Relaxed structures: CdZn2O3

In CdZn2O3, every Cd atom was replaced by Mg, Cu, Ge or Sn. Each began in the structure of CdZn2O3, and the atoms and the lattice relaxed within its symmetry.

CdZn2O3 (Cm), relaxed in RPBE (SIESTA):
{"group": "Cm", "cell": {"a": 17.882, "b": 3.425, "c": 5.982, "beta": 109.34}, "sites": [["Cd", "2a", 0.1683, 0.5, 0.0028], ["Cd", "2a", 0.4965, 0.5, 0.0076], ["O", "2a", 0.0377, 0.5, 0.8479], ["O", "2a", 0.0463, 0, 0.4027], ["O", "2a", 0.2113, 0.5, 0.398], ["O", "2a", 0.2156, 0, 0.8609], ["O", "2a", 0.3652, 0.5, 0.8624], ["O", "2a", 0.3744, 0, 0.3691], ["Zn", "2a", 0.1696, 0, 0.5072], ["Zn", "2a", 0.3334, 0.5, 0.4985], ["Zn", "2a", 0.3334, 0, 0.9975], ["Zn", "2a", 0.4984, 0, 0.4954]]}

MgZn2O3 (Cm), relaxed in PBEsol (VASP):
{"group": "Cm", "cell": {"a": 16.739, "b": 3.235, "c": 5.565, "beta": 109.33}, "sites": [["Mg", "2a", 0.0004, 0, 0.0015], ["Mg", "2a", 0.3329, 0, 0.004], ["O", "2a", 0.1248, 0.5, 0.6246], ["O", "2a", 0.1249, 0, 0.1244], ["O", "2a", 0.2921, 0.5, 0.1246], ["O", "2a", 0.2922, 0, 0.6286], ["O", "2a", 0.4576, 0, 0.1196], ["O", "2a", 0.4585, 0.5, 0.6255], ["Zn", "2a", 0.1672, 0, 0.5001], ["Zn", "2a", 0.1675, 0.5, 0.0025], ["Zn", "2a", 0.3329, 0.5, 0.4995], ["Zn", "2a", 0.499, 0, 0.4951]]}

MgZn2O3 (Cm), relaxed in RPBE (SIESTA):
{"group": "Cm", "cell": {"a": 17.199, "b": 3.318, "c": 5.724, "beta": 109.34}, "sites": [["Mg", "2a", 0.0003, 0, 0.0009], ["Mg", "2a", 0.3332, 0, 0.0033], ["O", "2a", 0.1244, 0, 0.1246], ["O", "2a", 0.1247, 0.5, 0.6254], ["O", "2a", 0.2922, 0, 0.6295], ["O", "2a", 0.2926, 0.5, 0.1236], ["O", "2a", 0.4576, 0, 0.1188], ["O", "2a", 0.4585, 0.5, 0.6265], ["Zn", "2a", 0.167, 0, 0.5006], ["Zn", "2a", 0.1676, 0.5, 0.0029], ["Zn", "2a", 0.3329, 0.5, 0.4991], ["Zn", "2a", 0.4989, 0, 0.4948]]}

CuZn2O3 (Cm), spin-polarized, relaxed in PBEsol (VASP):
{"group": "Cm", "cell": {"a": 16.623, "b": 3.201, "c": 5.561, "beta": 109.44}, "sites": [["Cu", "2a", 0.0019, 0, 0.9897], ["Cu", "2a", 0.1655, 0.5, 0.9949], ["O", "2a", 0.0413, 0, 0.3747], ["O", "2a", 0.0422, 0.5, 0.8766], ["O", "2a", 0.2072, 0, 0.8781], ["O", "2a", 0.2082, 0.5, 0.3776], ["O", "2a", 0.3749, 0, 0.3776], ["O", "2a", 0.376, 0.5, 0.8793], ["Zn", "2a", 0, 0.5, 0.4959], ["Zn", "2a", 0.166, 0, 0.4988], ["Zn", "2a", 0.333, 0.5, 0.5035], ["Zn", "2a", 0.3336, 0, 0.0032]]}

CuZn2O3 (Cm), spin-polarized, relaxed in RPBE (SIESTA) (doubtful):
{"group": "Cm", "cell": {"a": 17.098, "b": 3.3, "c": 5.724, "beta": 109.25}, "sites": [["Cu", "2a", 0.3345, 0, 0.0042], ["Cu", "2a", 0.4984, 0.5, 0.0088], ["O", "2a", 0.1246, 0, 0.1227], ["O", "2a", 0.125, 0.5, 0.6234], ["O", "2a", 0.2915, 0, 0.6208], ["O", "2a", 0.2927, 0.5, 0.1218], ["O", "2a", 0.458, 0, 0.1235], ["O", "2a", 0.4584, 0.5, 0.6233], ["Zn", "2a", 0.1662, 0.5, 0.9972], ["Zn", "2a", 0.1669, 0, 0.4981], ["Zn", "2a", 0.3339, 0.5, 0.5011], ["Zn", "2a", 0.5, 0, 0.5049]]}

GeZn2O3 (Cm), relaxed in RPBE (SIESTA):
{"group": "Cm", "cell": {"a": 17.567, "b": 3.252, "c": 5.829, "beta": 97.88}, "sites": [["Ge", "2a", 0.0239, 0, 0.0591], ["Ge", "2a", 0.343, 0, 0.8814], ["O", "2a", 0.0082, 0.5, 0.244], ["O", "2a", 0.1149, 0.5, 0.6771], ["O", "2a", 0.1383, 0, 0.1718], ["O", "2a", 0.2742, 0, 0.5717], ["O", "2a", 0.2881, 0.5, 0.048], ["O", "2a", 0.4228, 0.5, 0.5857], ["Zn", "2a", 0.1546, 0, 0.5245], ["Zn", "2a", 0.1718, 0.5, 0.0019], ["Zn", "2a", 0.3199, 0.5, 0.4036], ["Zn", "2a", 0.4902, 0, 0.5812]]}

SnZn2O3 (Cm), relaxed in PBEsol (VASP):
{"group": "Cm", "cell": {"a": 19.466, "b": 3.3, "c": 5.464, "beta": 94.47}, "sites": [["O", "2a", 0.0219, 0.5, 0.255], ["O", "2a", 0.1426, 0.5, 0.6951], ["O", "2a", 0.1462, 0, 0.1775], ["O", "2a", 0.2749, 0, 0.5994], ["O", "2a", 0.2834, 0.5, 0.0777], ["O", "2a", 0.4043, 0.5, 0.5289], ["Sn", "2a", 0.0403, 0, 0.0229], ["Sn", "2a", 0.3415, 0, 0.925], ["Zn", "2a", 0.1601, 0, 0.5406], ["Zn", "2a", 0.1815, 0.5, 0.0257], ["Zn", "2a", 0.3043, 0.5, 0.4386], ["Zn", "2a", 0.449, 0, 0.4637]]}

SnZn2O3 (Cm), relaxed in RPBE (SIESTA):
{"group": "Cm", "cell": {"a": 20.922, "b": 3.405, "c": 5.666, "beta": 91.47}, "sites": [["O", "2a", 0.0218, 0.5, 0.2738], ["O", "2a", 0.1481, 0.5, 0.714], ["O", "2a", 0.1495, 0, 0.1968], ["O", "2a", 0.2746, 0, 0.5864], ["O", "2a", 0.2813, 0.5, 0.0717], ["O", "2a", 0.3986, 0.5, 0.5024], ["Sn", "2a", 0.0481, 0, 0.0494], ["Sn", "2a", 0.3353, 0, 0.9037], ["Zn", "2a", 0.1645, 0, 0.5557], ["Zn", "2a", 0.1833, 0.5, 0.0375], ["Zn", "2a", 0.3034, 0.5, 0.4245], ["Zn", "2a", 0.4415, 0, 0.4342]]}

GeZn2O3 (Cm), held on the lattice of CdZn2O3, relaxed in PBEsol (VASP):
{"group": "Cm", "cell": {"a": 17.356, "b": 3.314, "c": 5.834, "beta": 109.11}, "sites": [["Ge", "2a", 0.1647, 0.5, 0.0207], ["Ge", "2a", 0.4885, 0.5, 0.9751], ["O", "2a", 0.0646, 0, 0.5041], ["O", "2a", 0.2189, 0, 0.911], ["O", "2a", 0.2195, 0.5, 0.3834], ["O", "2a", 0.3687, 0.5, 0.8468], ["O", "2a", 0.3787, 0, 0.3419], ["O", "2a", 0.4829, 0, 0.7966], ["Zn", "2a", 0.0051, 0.5, 0.4835], ["Zn", "2a", 0.1754, 0, 0.5202], ["Zn", "2a", 0.3383, 0, 0.9878], ["Zn", "2a", 0.3447, 0.5, 0.4789]]}

GeZn2O3 (Cm), held on the lattice of CdZn2O3, relaxed in RPBE (SIESTA):
{"group": "Cm", "cell": {"a": 17.881, "b": 3.426, "c": 5.983, "beta": 109.33}, "sites": [["Ge", "2a", 0.012, 0, 0.0184], ["Ge", "2a", 0.334, 0, 0.9819], ["O", "2a", 0.0151, 0.5, 0.1984], ["O", "2a", 0.1213, 0.5, 0.6567], ["O", "2a", 0.1327, 0, 0.1529], ["O", "2a", 0.2808, 0, 0.6157], ["O", "2a", 0.2811, 0.5, 0.095], ["O", "2a", 0.4369, 0.5, 0.5073], ["Zn", "2a", 0.1548, 0, 0.5197], ["Zn", "2a", 0.1616, 0.5, 0.0117], ["Zn", "2a", 0.3251, 0.5, 0.4807], ["Zn", "2a", 0.4946, 0, 0.5115]]}
